Relaxed structures: B2NP

Hydrostatic pressure was applied to B2NP. The atoms and the lattice relaxed at each pressure.

B2NP (P-6m2), unstable to distortion according to a learned potential, relaxed in PBE+D3(BJ) (GPAW):
{"group": "P-6m2", "cell": {"a": 2.915, "c": 7.116}, "sites": [["B", "1b", 0, 0, 0.5], ["B", "1e", "2/3", "1/3", 0], ["N", "1a", 0, 0, 0], ["P", "1d", "1/3", "2/3", 0.5]]}

B2NP (P-6m2), unstable to distortion according to a learned potential, relaxed in LDA (Quantum ESPRESSO):
{"group": "P-6m2", "cell": {"a": 2.887, "c": 7.167}, "sites": [["B", "1b", 0, 0, 0.5], ["B", "1e", "2/3", "1/3", 0], ["N", "1a", 0, 0, 0], ["P", "1d", "1/3", "2/3", 0.5]]}

B2NP (P-6m2), at 1 GPa, relaxed in PBE+D3(BJ) (GPAW):
{"group": "P-6m2", "cell": {"a": 2.91, "c": 6.88}, "sites": [["B", "1b", 0, 0, 0.5], ["B", "1e", "2/3", "1/3", 0], ["N", "1a", 0, 0, 0], ["P", "1d", "1/3", "2/3", 0.5]]}

B2NP (P-6m2), at 1 GPa, relaxed in LDA (Quantum ESPRESSO):
{"group": "P-6m2", "cell": {"a": 2.883, "c": 6.89}, "sites": [["B", "1b", 0, 0, 0.5], ["B", "1e", "2/3", "1/3", 0], ["N", "1a", 0, 0, 0], ["P", "1d", "1/3", "2/3", 0.5]]}

B2NP (P-6m2), at 2 GPa, relaxed in PBE+D3(BJ) (GPAW):
{"group": "P-6m2", "cell": {"a": 2.906, "c": 6.706}, "sites": [["B", "1b", 0, 0, 0.5], ["B", "1e", "2/3", "1/3", 0], ["N", "1a", 0, 0, 0], ["P", "1d", "1/3", "2/3", 0.5]]}

B2NP (P-6m2), at 2 GPa, relaxed in LDA (Quantum ESPRESSO):
{"group": "P-6m2", "cell": {"a": 2.879, "c": 6.702}, "sites": [["B", "1b", 0, 0, 0.5], ["B", "1e", "2/3", "1/3", 0], ["N", "1a", 0, 0, 0], ["P", "1d", "1/3", "2/3", 0.5]]}

B2NP (P-6m2), at 3 GPa, relaxed in PBE+D3(BJ) (GPAW):
{"group": "P-6m2", "cell": {"a": 2.902, "c": 6.575}, "sites": [["B", "1b", 0, 0, 0.5], ["B", "1e", "2/3", "1/3", 0], ["N", "1a", 0, 0, 0], ["P", "1d", "1/3", "2/3", 0.5]]}

B2NP (P-6m2), at 3 GPa, relaxed in LDA (Quantum ESPRESSO):
{"group": "P-6m2", "cell": {"a": 2.876, "c": 6.556}, "sites": [["B", "1b", 0, 0, 0.5], ["B", "1e", "2/3", "1/3", 0], ["N", "1a", 0, 0, 0], ["P", "1d", "1/3", "2/3", 0.5]]}

B2NP (P-6m2), at 3 GPa, relaxed in r2SCAN+D3(BJ) (VASP):
{"group": "P-6m2", "cell": {"a": 2.892, "c": 6.698}, "sites": [["B", "1b", 0, 0, 0.5], ["B", "1e", "2/3", "1/3", 0], ["N", "1a", 0, 0, 0], ["P", "1d", "1/3", "2/3", 0.5]]}
